Relaxed structures: MgTiRuIr

In MgTiRuIr, a fraction x of the Mg atoms was replaced by Cd. Every composition used one cell of 12 atoms with 3 of these sites, and the atoms and the lattice relaxed.

MgTiRuIr (Imm2), relaxed in r2SCAN (our DFT code):
{"group": "Imm2", "cell": {"a": 4.343, "b": 4.35, "c": 6.151}, "sites": [["Ir", "2b", 0, 0.5, 0.7499], ["Mg", "2a", 0, 0, 0], ["Ru", "2b", 0, 0.5, 0.25], ["Ti", "2a", 0, 0, 0.5]]}

MgTiRuIr (Imm2), relaxed in PBEsol (our DFT code):
{"group": "Imm2", "cell": {"a": 4.323, "b": 4.329, "c": 6.123}, "sites": [["Ir", "2b", 0, 0.5, 0.75], ["Mg", "2a", 0, 0, 0], ["Ru", "2b", 0, 0.5, 0.25], ["Ti", "2a", 0, 0, 0.5]]}

MgTiRuIr (Imm2), relaxed in AM05 (VASP):
{"group": "Imm2", "cell": {"a": 4.32, "b": 4.325, "c": 6.119}, "sites": [["Ir", "2b", 0, 0.5, 0.75], ["Mg", "2a", 0, 0, 0], ["Ru", "2b", 0, 0.5, 0.25], ["Ti", "2a", 0, 0, 0.5]]}

MgTiRuIr (Imm2), relaxed in SCAN+rVV10 (VASP):
{"group": "Imm2", "cell": {"a": 4.312, "b": 4.314, "c": 6.102}, "sites": [["Ir", "2b", 0, 0.5, 0.75], ["Mg", "2a", 0, 0, 0], ["Ru", "2b", 0, 0.5, 0.25], ["Ti", "2a", 0, 0, 0.5]]}

MgTiRuIr (Imm2), relaxed in HSE06 (our DFT code):
{"group": "Imm2", "cell": {"a": 4.325, "b": 4.336, "c": 6.129}, "sites": [["Ir", "2b", 0, 0.5, 0.7499], ["Mg", "2a", 0, 0, 0], ["Ru", "2b", 0, 0.5, 0.2501], ["Ti", "2a", 0, 0, 0.5]]}

Mg2CdTi3Ru3Ir3 (Imm2), relaxed in PBEsol (our DFT code):
{"group": "Imm2", "cell": {"a": 4.343, "b": 13.04, "c": 6.182}, "sites": [["Cd", "2a", 0, 0, 0.0005], ["Ir", "2b", 0, 0.5, 0.2393], ["Ir", "4d", 0, 0.1693, 0.2549], ["Mg", "4d", 0, 0.3318, 0.9998], ["Ru", "2b", 0, 0.5, 0.7596], ["Ru", "4d", 0, 0.1687, 0.7457], ["Ti", "2a", 0, 0, 0.4998], ["Ti", "4d", 0, 0.335, 0.5]]}

Mg2CdTi3Ru3Ir3 (Imm2), relaxed in AM05 (VASP):
{"group": "Imm2", "cell": {"a": 4.341, "b": 13.031, "c": 6.179}, "sites": [["Cd", "2a", 0, 0, 0.9995], ["Ir", "2b", 0, 0.5, 0.7613], ["Ir", "4d", 0, 0.1694, 0.7448], ["Mg", "4d", 0, 0.3317, 0.0002], ["Ru", "2b", 0, 0.5, 0.2399], ["Ru", "4d", 0, 0.1688, 0.2545], ["Ti", "2a", 0, 0, 0.5003], ["Ti", "4d", 0, 0.3352, 0.5]]}

Mg2CdTi3Ru3Ir3 (Imm2), relaxed in SCAN+rVV10 (VASP):
{"group": "Imm2", "cell": {"a": 4.336, "b": 13.014, "c": 6.167}, "sites": [["Cd", "2a", 0, 0, 0.9996], ["Ir", "2b", 0, 0.5, 0.7621], ["Ir", "4d", 0, 0.1696, 0.7445], ["Mg", "4d", 0, 0.3317, 0.0004], ["Ru", "2b", 0, 0.5, 0.2391], ["Ru", "4d", 0, 0.1691, 0.2547], ["Ti", "2a", 0, 0, 0.5004], ["Ti", "4d", 0, 0.335, 0.4998]]}

Mg2CdTi3Ru3Ir3 (Imm2), relaxed in HSE06 (our DFT code):
{"group": "Imm2", "cell": {"a": 4.348, "b": 13.072, "c": 6.193}, "sites": [["Cd", "2a", 0, 0, 0.9996], ["Ir", "2b", 0, 0.5, 0.7601], ["Ir", "4d", 0, 0.1693, 0.7451], ["Mg", "4d", 0, 0.332, 0.0002], ["Ru", "2b", 0, 0.5, 0.2409], ["Ru", "4d", 0, 0.1688, 0.2543], ["Ti", "2a", 0, 0, 0.5004], ["Ti", "4d", 0, 0.3339, 0.4998]]}

MgCd2Ti3Ru3Ir3 (Imm2), relaxed in PBEsol (our DFT code):
{"group": "Imm2", "cell": {"a": 4.368, "b": 13.112, "c": 6.222}, "sites": [["Cd", "4d", 0, 0.3347, 0.0002], ["Ir", "2b", 0, 0.5, 0.2614], ["Ir", "4d", 0, 0.1632, 0.2437], ["Mg", "2a", 0, 0, 0.9997], ["Ru", "2b", 0, 0.5, 0.7398], ["Ru", "4d", 0, 0.1636, 0.7558], ["Ti", "2a", 0, 0, 0.5002], ["Ti", "4d", 0, 0.3312, 0.4998]]}

CdTiRuIr (Imm2), relaxed in r2SCAN (our DFT code):
{"group": "Imm2", "cell": {"a": 4.43, "b": 4.431, "c": 6.272}, "sites": [["Cd", "2a", 0, 0, 0], ["Ir", "2b", 0, 0.5, 0.25], ["Ru", "2b", 0, 0.5, 0.75], ["Ti", "2a", 0, 0, 0.5]]}

CdTiRuIr (Imm2), relaxed in PBEsol (our DFT code):
{"group": "Imm2", "cell": {"a": 4.404, "b": 4.404, "c": 6.237}, "sites": [["Cd", "2a", 0, 0, 0], ["Ir", "2b", 0, 0.5, 0.2499], ["Ru", "2b", 0, 0.5, 0.7501], ["Ti", "2a", 0, 0, 0.5]]}

CdTiRuIr (started in Imm2), relaxed in HSE06 (our DFT code):
{"group": "I-4m2", "cell": {"a": 4.418, "c": 6.252}, "sites": [["Cd", "2b", 0, 0, 0.5], ["Ir", "2c", 0, 0.5, 0.25], ["Ru", "2d", 0, 0.5, 0.75], ["Ti", "2a", 0, 0, 0]]}
